Relaxed structures: PbSi4C2Ge3

Biaxial strain was applied to PbSi4C2Ge3 in the (0001) plane. Positive strain is tensile. Indices refer to the conventional cell of the ordered crystal (R3m). The atoms and the rest of the lattice relaxed, so that the only stress is the imposed one.

PbSi4C2Ge3 (R3m), -2.4% biaxial strain in the (0001) plane, relaxed in rev-vdW-DF2 (VASP):
{"group": "R3m", "cell": {"a": 3.228, "c": 56.218}, "sites": [["C", "3a", 0, 0, 0.7321], ["C", "3a", 0, 0, 0.9551], ["Ge", "3a", 0, 0, 0.1667], ["Ge", "3a", 0, 0, 0.347], ["Ge", "3a", 0, 0, 0.5687], ["Pb", "3a", 0, 0, 0.7778], ["Si", "3a", 0, 0, 0.2097], ["Si", "3a", 0, 0, 0.3922], ["Si", "3a", 0, 0, 0.6116], ["Si", "3a", 0, 0, 0.9891]]}

PbSi4C2Ge3 (R3m), -1.2% biaxial strain in the (0001) plane, relaxed in rev-vdW-DF2 (VASP):
{"group": "R3m", "cell": {"a": 3.268, "c": 55.818}, "sites": [["C", "3a", 0, 0, 0.0449], ["C", "3a", 0, 0, 0.2681], ["Ge", "3a", 0, 0, 0.4315], ["Ge", "3a", 0, 0, 0.6533], ["Ge", "3a", 0, 0, 0.8329], ["Pb", "3a", 0, 0, 0.2223], ["Si", "3a", 0, 0, 0.0107], ["Si", "3a", 0, 0, 0.3884], ["Si", "3a", 0, 0, 0.6082], ["Si", "3a", 0, 0, 0.7896]]}

PbSi4C2Ge3 (R3m), +1.2% biaxial strain in the (0001) plane, relaxed in rev-vdW-DF2 (VASP):
{"group": "R3m", "cell": {"a": 3.347, "c": 55.382}, "sites": [["C", "3a", 0, 0, 0.7313], ["C", "3a", 0, 0, 0.9554], ["Ge", "3a", 0, 0, 0.1673], ["Ge", "3a", 0, 0, 0.3462], ["Ge", "3a", 0, 0, 0.5684], ["Pb", "3a", 0, 0, 0.7774], ["Si", "3a", 0, 0, 0.2111], ["Si", "3a", 0, 0, 0.3912], ["Si", "3a", 0, 0, 0.6118], ["Si", "3a", 0, 0, 0.9899]]}

PbSi4C2Ge3 (R3m), +2.4% biaxial strain in the (0001) plane, relaxed in rev-vdW-DF2 (VASP):
{"group": "R3m", "cell": {"a": 3.387, "c": 55.166}, "sites": [["C", "3a", 0, 0, 0.0445], ["C", "3a", 0, 0, 0.2688], ["Ge", "3a", 0, 0, 0.4318], ["Ge", "3a", 0, 0, 0.654], ["Ge", "3a", 0, 0, 0.8326], ["Pb", "3a", 0, 0, 0.2226], ["Si", "3a", 0, 0, 0.01], ["Si", "3a", 0, 0, 0.3883], ["Si", "3a", 0, 0, 0.609], ["Si", "3a", 0, 0, 0.7885]]}

PbSi4C2Ge3 (R3m), +2.4% biaxial strain in the (0001) plane, other dimensions held, relaxed in rev-vdW-DF2 (VASP):
{"group": "R3m", "cell": {"a": 3.387, "c": 55.599}, "sites": [["C", "3a", 0, 0, 0.0444], ["C", "3a", 0, 0, 0.2692], ["Ge", "3a", 0, 0, 0.4314], ["Ge", "3a", 0, 0, 0.6543], ["Ge", "3a", 0, 0, 0.8318], ["Pb", "3a", 0, 0, 0.2233], ["Si", "3a", 0, 0, 0.0101], ["Si", "3a", 0, 0, 0.3881], ["Si", "3a", 0, 0, 0.6094], ["Si", "3a", 0, 0, 0.788]]}
